Crystal record: NiNbAl2 (P4/mmm)

This crystal was modelled from TiNbAl2 (P4/mmm) by replacing Ti by Ni.

How was it computed?
VASP relaxed the cell in r2SCAN, with PBE PAW potentials (Al, Ni, Nb_sv), a 500 eV cutoff, Gaussian smearing of 0.1 eV. A copy was also relaxed with the machine-learned potential PET-OMAD-S.

Computing times, on virtual CPUs of a shared Intel Xeon server
Method | k-points | One run
r2SCAN (VASP) | 10×10×10 | 3.1 min on 1 CPU
OFR2 (VASP) | 10×10×10 | 94 s on 1 CPU
PET-OMAD-S | n/a | under 1 s on 1 CPU
One run is the wall time to compute the 4-atom cell from scratch, at fixed geometry with those k-points, plus any analysis of its bands, orbitals and charges, which differs between methods.

The properties listed below are for a state with no moment on Ni. The thermal expansion is from quasi-harmonic theory to first order, for the perfect crystal. Against 74 measured crystals, r2SCAN's mean coefficient was typically 10% off, and one time in ten 30% or more. PBEsol's was no worse, at 9% and 21%. The phonons were computed in supercells, with k-meshes of their own and a smearing of 0.3 eV. The learned potential's expansion is only a rough guide: typically 10% off PBEsol's, and at times a third or more. A metal's electrons add a small part, which the learned potential leaves out. The heat capacity is that of harmonic phonons and any free electrons at the static lattice, with the work of expansion. Against 65 measured crystals, the heat capacity in r2SCAN or PBEsol was typically 1.5% off, and one time in ten 5% or more.

Where are the atoms?
The crystal is tetragonal, P4/mmm (No. 123), with a = 3.916 Å, c = 3.741 Å. Its sites are Al 2e (0, 1/2, 1/2); Ni 1a (0, 0, 0); Nb 1c (1/2, 1/2, 0).

What is known of its stability?
At 0 K, r2SCAN finds no imaginary vibration at the zone centre.

What does the calculation predict?
Method | Formation energy (eV/atom) | Volume per atom (Å³) | Mean linear thermal expansion coefficient at 300 K (10⁻⁶/K) | Heat capacity at constant pressure at 300 K (J/(K·mol of atoms))
r2SCAN | −0.447 | 14.34 | 9.89 | 23.0
PET-OMAD-S | n/a | 14.27 | 9.14 | 22.7

It has no band gap in r2SCAN, and the states at the Fermi level are mainly Ni d and Nb d.